Computed properties of In4Al3GaP4As4 (P1)

In4Al3GaP4As4 was built from InGaPAs (I212121; itself made from InP by substitution) by replacing 75% of the Ga by Al in an ordered pattern.

How was it computed?
PBEsol: plane-wave DFT (VASP), gave the structure
HSE06@PBE: hybrid DFT (GPAW), at the PBEsol geometry
PET-OMat-S: machine-learned potential, relaxed for itself

Computing times, on virtual CPUs of a shared server
Method | k-points | One run
PBEsol (VASP) | 4×4×4 | not given
r2SCAN+D3(BJ) (VASP) | 4×4×4 | not given
HSE06@PBE (GPAW) | 2×2×2 | 1.8 min on 4 CPUs
PET-OMat-S | n/a | under 1 s on 1 CPU
One run is the wall time to compute the 16-atom cell from scratch, at fixed geometry with those k-points, plus any analysis of its bands, orbitals and charges, which differs between methods.

The formation energy's elemental references include orthorhombic P.

What does the calculation predict?
Property | PBEsol | HSE06@PBE | PET-OMat-S
Band gap (eV) | 0.93 | 1.74 | n/a
Formation energy (eV/atom) | −0.317 | n/a | −0.353
Volume per atom (Å³) | 24.00 | n/a | 24.86
Bulk modulus (GPa) | n/a | n/a | 62

In PBEsol the gap is direct in this ordered cell; the valence edge is mainly As p and P p. The tight-binding model GFN1-xTB has no result, as it failed a test of convergence.

What is known of its stability?
At 0 K, PET-OMat-S finds no imaginary vibration at the zone centre.

Where are the atoms?
The crystal is triclinic (P1). Its primitive cell in POSCAR format:
In4Al3GaP4As4
1.0
-2.8841 5.774 -2.8828
2.8841 5.7737 2.8824
5.7676 0.0002 -5.7647
P Al Ga As In
4 3 1 4 4
Direct
0.4891 0.2396 0.625
0.9896 0.7396 0.1251
0.5107 0.7605 0.8751
0.0103 0.2605 0.3751
0.6183 0.8811 0.6313
0.119 0.3817 0.1314
0.6316 0.8686 0.1187
0.1313 0.3686 0.6185
0.9896 0.7393 0.625
0.4894 0.2391 0.1251
0.0103 0.2606 0.8748
0.5109 0.7608 0.3749
0.1306 0.8695 0.8803
0.6302 0.3697 0.3806
0.6192 0.3804 0.8694
0.1199 0.8804 0.3698